Relaxed structures: BaPdP

The outermost plane of Ba on both faces of a (11-20) film of BaPdP was replaced by Ca, Sr or La. The film has 24 atoms in its cell. They relaxed, at the in-plane lattice that an earlier step gave it.

A (11-20) film of BaPdP, about 8 Å thick (on the ordered crystal's own axes), relaxed in PBEsol:
24
Lattice="9.4137 0 0 0 7.2025 0 0 0 19.2376" pbc="T T F"
Ba 0 3.601 6.393
Ba 4.707 3.601 6.393
P 2.353 1.232 6.53
P 7.06 5.97 6.53
Pd 7.06 1.085 6.76
Pd 2.353 6.118 6.76
Ba 0 0 8.531
Ba 4.707 0 8.531
Pd 2.353 2.398 8.537
Pd 7.06 4.804 8.537
P 7.06 2.438 8.632
P 2.353 4.764 8.632
P 2.353 1.163 10.606
P 7.06 6.039 10.606
Pd 7.06 1.203 10.7
Ba 0 3.601 10.706
Ba 4.707 3.601 10.706
Pd 2.353 5.999 10.7
Pd 2.353 2.516 12.477
Pd 7.06 4.686 12.477
P 7.06 2.369 12.708
P 2.353 4.833 12.708
Ba 0 0 12.845
Ba 4.707 0 12.845

A (11-20) film of BaPdP, about 8 Å thick (on the ordered crystal's own axes), with Ca for the outermost Ba, relaxed in PBEsol:
24
Lattice="9.4137 0 0 0 7.2025 0 0 0 19.4526" pbc="T T F"
P 2.353 1.627 6.772
Ca 0 3.601 6.846
Ca 4.707 3.601 6.846
P 7.06 5.575 6.772
Pd 7.06 0.784 6.934
Pd 2.353 6.418 6.934
P 7.06 2.525 8.447
P 2.353 4.678 8.447
Ba 0 0 8.6
Ba 4.707 0 8.6
Pd 2.353 2.417 8.998
Pd 7.06 4.786 8.998
Pd 7.06 1.185 10.455
Pd 2.353 6.018 10.455
Ba 0 3.601 10.853
Ba 4.707 3.601 10.853
P 2.353 1.076 11.006
P 7.06 6.126 11.006
Pd 2.353 2.817 12.519
Pd 7.06 4.386 12.519
Ca 0 0 12.607
Ca 4.707 0 12.607
P 7.06 1.974 12.68
P 2.353 5.229 12.68

A (11-20) film of BaPdP, about 8 Å thick (on the ordered crystal's own axes), with Sr for the outermost Ba, relaxed in PBEsol:
24
Lattice="9.4137 0 0 0 7.2025 0 0 0 19.4526" pbc="T T F"
P 2.353 1.297 6.649
P 7.06 5.905 6.649
Sr 0 3.601 6.724
Sr 4.707 3.601 6.724
Pd 7.06 1.038 6.857
Pd 2.353 6.164 6.857
Ba 0 0 8.616
Ba 4.707 0 8.616
Pd 2.353 2.433 8.66
P 7.06 2.402 8.722
P 2.353 4.801 8.722
Pd 7.06 4.77 8.66
P 2.353 1.199 10.73
P 7.06 6.003 10.73
Pd 7.06 1.169 10.793
Ba 0 3.601 10.836
Ba 4.707 3.601 10.836
Pd 2.353 6.034 10.793
Pd 2.353 2.563 12.595
Pd 7.06 4.64 12.595
Sr 0 0 12.729
Sr 4.707 0 12.729
P 7.06 2.304 12.804
P 2.353 4.899 12.804

A (11-20) film of BaPdP, about 8 Å thick (on the ordered crystal's own axes), with La for the outermost Ba, relaxed in PBEsol:
24
Lattice="9.4137 0 0 0 7.2025 0 0 0 19.4526" pbc="T T F"
P 2.353 1.597 6.614
P 7.06 5.606 6.614
Pd 7.06 0.84 6.788
La 0 3.601 6.802
La 4.707 3.601 6.802
Pd 2.353 6.363 6.788
Ba 0 0 8.545
Ba 4.707 0 8.545
P 7.06 2.432 8.497
P 2.353 4.771 8.497
Pd 2.353 2.379 8.876
Pd 7.06 4.823 8.876
Pd 7.06 1.222 10.577
Pd 2.353 5.98 10.577
Ba 0 3.601 10.908
Ba 4.707 3.601 10.908
P 2.353 1.17 10.956
P 7.06 6.033 10.956
La 0 0 12.65
La 4.707 0 12.65
Pd 2.353 2.761 12.665
Pd 7.06 4.441 12.665
P 7.06 2.004 12.838
P 2.353 5.198 12.838
